Relaxed structures: La2Y4Sn3O2

One point defect at a time was put into La2Y4Sn3O2: O vacancy; Y-on-Sn antisite (8-fold site); Y-on-Sn antisite (9-fold site). The perfect cell has 33 atoms. Its lattice was held, and the atoms relaxed.

La2Y4Sn3O2 (I4/mmm), relaxed in PBEsol:
{"group": "I4/mmm", "cell": {"a": 4.645, "c": 25.394}, "sites": [["La", "4e", 0, 0, 0.3057], ["O", "4e", 0, 0, 0.4075], ["Sn", "2a", 0, 0, 0], ["Sn", "4e", 0, 0, 0.172], ["Y", "8g", 0, 0.5, 0.0809]]}

La2Y4Sn3O2 (I4/mmm), relaxed in r2SCAN+D3(BJ)-ATM:
{"group": "I4/mmm", "cell": {"a": 4.685, "c": 25.591}, "sites": [["La", "4e", 0, 0, 0.3057], ["O", "4e", 0, 0, 0.4081], ["Sn", "2a", 0, 0, 0], ["Sn", "4e", 0, 0, 0.1718], ["Y", "8g", 0, 0.5, 0.0805]]}

A neutral O vacancy in La2Y4Sn3O2 (I4/mmm), 33-atom cell, relaxed in r2SCAN:
{"group": "Fmm2", "cell": {"a": 6.646, "b": 19.939, "c": 25.698}, "sites": [["La", "4a", 0, 0, 0.3038], ["La", "4a", 0, 0, 0.6941], ["La", "8c", 0, 0.1671, 0.1943], ["La", "8c", 0, 0.1681, 0.8052], ["O", "4a", 0, 0, 0.5924], ["O", "8c", 0, 0.1667, 0.0924], ["O", "8c", 0, 0.1678, 0.9077], ["Sn", "4a", 0, 0, 0.171], ["Sn", "4a", 0, 0, 0.8295], ["Sn", "4a", 0, 0, 0.9999], ["Sn", "8c", 0, 0.1653, 0.329], ["Sn", "8c", 0, 0.1666, 0.6717], ["Sn", "8c", 0, 0.1669, 0.5003], ["Y", "8b", 0.25, 0.25, 0.0807], ["Y", "8b", 0.25, 0.25, 0.4195], ["Y", "16e", 0.2443, 0.0863, 0.9196], ["Y", "16e", 0.2498, 0.0833, 0.5805]]}

A neutral O vacancy in La2Y4Sn3O2 (I4/mmm), 33-atom cell, relaxed in PBEsol:
{"group": "Fmm2", "cell": {"a": 6.569, "b": 19.707, "c": 25.394}, "sites": [["La", "4a", 0, 0, 0.3026], ["La", "4a", 0, 0, 0.6944], ["La", "8c", 0, 0.1671, 0.1947], ["La", "8c", 0, 0.168, 0.8047], ["O", "4a", 0, 0, 0.5929], ["O", "8c", 0, 0.1666, 0.093], ["O", "8c", 0, 0.1674, 0.9072], ["Sn", "4a", 0, 0, 0.1711], ["Sn", "4a", 0, 0, 0.8294], ["Sn", "4a", 0, 0, 0.9999], ["Sn", "8c", 0, 0.165, 0.3289], ["Sn", "8c", 0, 0.1666, 0.6718], ["Sn", "8c", 0, 0.1671, 0.5002], ["Y", "8b", 0.25, 0.25, 0.0812], ["Y", "8b", 0.25, 0.25, 0.4189], ["Y", "16e", 0.2445, 0.0861, 0.9193], ["Y", "16e", 0.2498, 0.0833, 0.5808]]}

A neutral O vacancy in La2Y4Sn3O2 (I4/mmm), 33-atom cell, relaxed in r2SCAN+D3(BJ)-ATM:
{"group": "Fmm2", "cell": {"a": 6.625, "b": 19.875, "c": 25.591}, "sites": [["La", "4a", 0, 0, 0.3035], ["La", "4a", 0, 0, 0.6945], ["La", "8c", 0, 0.1671, 0.1947], ["La", "8c", 0, 0.1681, 0.8049], ["O", "4a", 0, 0, 0.5923], ["O", "8c", 0, 0.1667, 0.0923], ["O", "8c", 0, 0.1677, 0.9077], ["Sn", "4a", 0, 0, 0.171], ["Sn", "4a", 0, 0, 0.8295], ["Sn", "4a", 0, 0, 0.9999], ["Sn", "8c", 0, 0.1653, 0.329], ["Sn", "8c", 0, 0.1666, 0.6717], ["Sn", "8c", 0, 0.1669, 0.5003], ["Y", "8b", 0.25, 0.25, 0.0807], ["Y", "8b", 0.25, 0.25, 0.4195], ["Y", "16e", 0.2446, 0.0861, 0.9196], ["Y", "16e", 0.2499, 0.0833, 0.5805]]}

A neutral Y-on-Sn antisite (8-fold site) in La2Y4Sn3O2 (I4/mmm), 33-atom cell, relaxed in r2SCAN:
{"group": "Fmmm", "cell": {"a": 6.646, "b": 19.939, "c": 25.698}, "sites": [["La", "8i", 0, 0, 0.3043], ["La", "16m", 0, 0.1681, 0.1949], ["O", "8i", 0, 0, 0.4015], ["O", "16m", 0, 0.1688, 0.0948], ["Sn", "8h", 0, 0.1634, 0.5], ["Sn", "8i", 0, 0, 0.1734], ["Sn", "16m", 0, 0.1677, 0.3281], ["Y", "4a", 0, 0, 0], ["Y", "16j", 0.25, 0.25, 0.08], ["Y", "32p", 0.2481, 0.0841, 0.4144]]}

A neutral Y-on-Sn antisite (8-fold site) in La2Y4Sn3O2 (I4/mmm), 33-atom cell, relaxed in PBEsol:
{"group": "Fmmm", "cell": {"a": 6.569, "b": 19.707, "c": 25.394}, "sites": [["La", "8i", 0, 0, 0.3035], ["La", "16m", 0, 0.1679, 0.1955], ["O", "8i", 0, 0, 0.402], ["O", "16m", 0, 0.1684, 0.0948], ["Sn", "8h", 0, 0.163, 0.5], ["Sn", "8i", 0, 0, 0.173], ["Sn", "16m", 0, 0.1679, 0.328], ["Y", "4a", 0, 0, 0], ["Y", "16j", 0.25, 0.25, 0.0801], ["Y", "32p", 0.2476, 0.0842, 0.414]]}

A neutral Y-on-Sn antisite (8-fold site) in La2Y4Sn3O2 (I4/mmm), 33-atom cell, relaxed in r2SCAN+D3(BJ)-ATM:
{"group": "Fmmm", "cell": {"a": 6.625, "b": 19.875, "c": 25.591}, "sites": [["La", "8i", 0, 0, 0.3042], ["La", "16m", 0, 0.1679, 0.1951], ["O", "8i", 0, 0, 0.4018], ["O", "16m", 0, 0.1688, 0.0947], ["Sn", "8h", 0, 0.1638, 0.5], ["Sn", "8i", 0, 0, 0.1732], ["Sn", "16m", 0, 0.1676, 0.3281], ["Y", "4a", 0, 0, 0], ["Y", "16j", 0.25, 0.25, 0.08], ["Y", "32p", 0.2482, 0.084, 0.415]]}

A neutral Y-on-Sn antisite (9-fold site) in La2Y4Sn3O2 (I4/mmm), 33-atom cell, relaxed in r2SCAN:
{"group": "Fmm2", "cell": {"a": 6.646, "b": 19.939, "c": 25.698}, "sites": [["La", "4a", 0, 0, 0.3075], ["La", "4a", 0, 0, 0.6919], ["La", "8c", 0, 0.1633, 0.8033], ["La", "8c", 0, 0.1713, 0.1927], ["O", "4a", 0, 0, 0.4085], ["O", "4a", 0, 0, 0.5917], ["O", "8c", 0, 0.1664, 0.907], ["O", "8c", 0, 0.1685, 0.0914], ["Sn", "4a", 0, 0, 0.8296], ["Sn", "4a", 0, 0, 0.9998], ["Sn", "8c", 0, 0.166, 0.4994], ["Sn", "8c", 0, 0.1667, 0.6699], ["Sn", "8c", 0, 0.1679, 0.3284], ["Y", "4a", 0, 0, 0.1903], ["Y", "8b", 0.25, 0.25, 0.0789], ["Y", "8b", 0.25, 0.25, 0.4177], ["Y", "16e", 0.2489, 0.0833, 0.0819], ["Y", "16e", 0.2495, 0.0832, 0.919]]}

A neutral Y-on-Sn antisite (9-fold site) in La2Y4Sn3O2 (I4/mmm), 33-atom cell, relaxed in PBEsol:
{"group": "Fmm2", "cell": {"a": 6.569, "b": 19.707, "c": 25.394}, "sites": [["La", "4a", 0, 0, 0.3075], ["La", "4a", 0, 0, 0.6927], ["La", "8c", 0, 0.1647, 0.8034], ["La", "8c", 0, 0.1712, 0.1933], ["O", "4a", 0, 0, 0.4076], ["O", "4a", 0, 0, 0.5923], ["O", "8c", 0, 0.1666, 0.9066], ["O", "8c", 0, 0.168, 0.0919], ["Sn", "4a", 0, 0, 0.8286], ["Sn", "4a", 0, 0, 0.9997], ["Sn", "8c", 0, 0.1657, 0.4995], ["Sn", "8c", 0, 0.1664, 0.6701], ["Sn", "8c", 0, 0.1676, 0.328], ["Y", "4a", 0, 0, 0.1898], ["Y", "8b", 0.25, 0.25, 0.0793], ["Y", "8b", 0.25, 0.25, 0.4179], ["Y", "16e", 0.249, 0.0834, 0.082], ["Y", "16e", 0.2494, 0.0833, 0.9185]]}

A neutral Y-on-Sn antisite (9-fold site) in La2Y4Sn3O2 (I4/mmm), 33-atom cell, relaxed in r2SCAN+D3(BJ)-ATM:
{"group": "Fmm2", "cell": {"a": 6.625, "b": 19.875, "c": 25.591}, "sites": [["La", "4a", 0, 0, 0.3072], ["La", "4a", 0, 0, 0.6923], ["La", "8c", 0, 0.1635, 0.8031], ["La", "8c", 0, 0.171, 0.193], ["O", "4a", 0, 0, 0.4085], ["O", "4a", 0, 0, 0.5916], ["O", "8c", 0, 0.1665, 0.9071], ["O", "8c", 0, 0.1683, 0.0912], ["Sn", "4a", 0, 0, 0.8295], ["Sn", "4a", 0, 0, 0.9998], ["Sn", "8c", 0, 0.166, 0.4995], ["Sn", "8c", 0, 0.1668, 0.6699], ["Sn", "8c", 0, 0.1679, 0.3283], ["Y", "4a", 0, 0, 0.1905], ["Y", "8b", 0.25, 0.25, 0.0789], ["Y", "8b", 0.25, 0.25, 0.4178], ["Y", "16e", 0.2489, 0.0833, 0.0818], ["Y", "16e", 0.2495, 0.0832, 0.919]]}
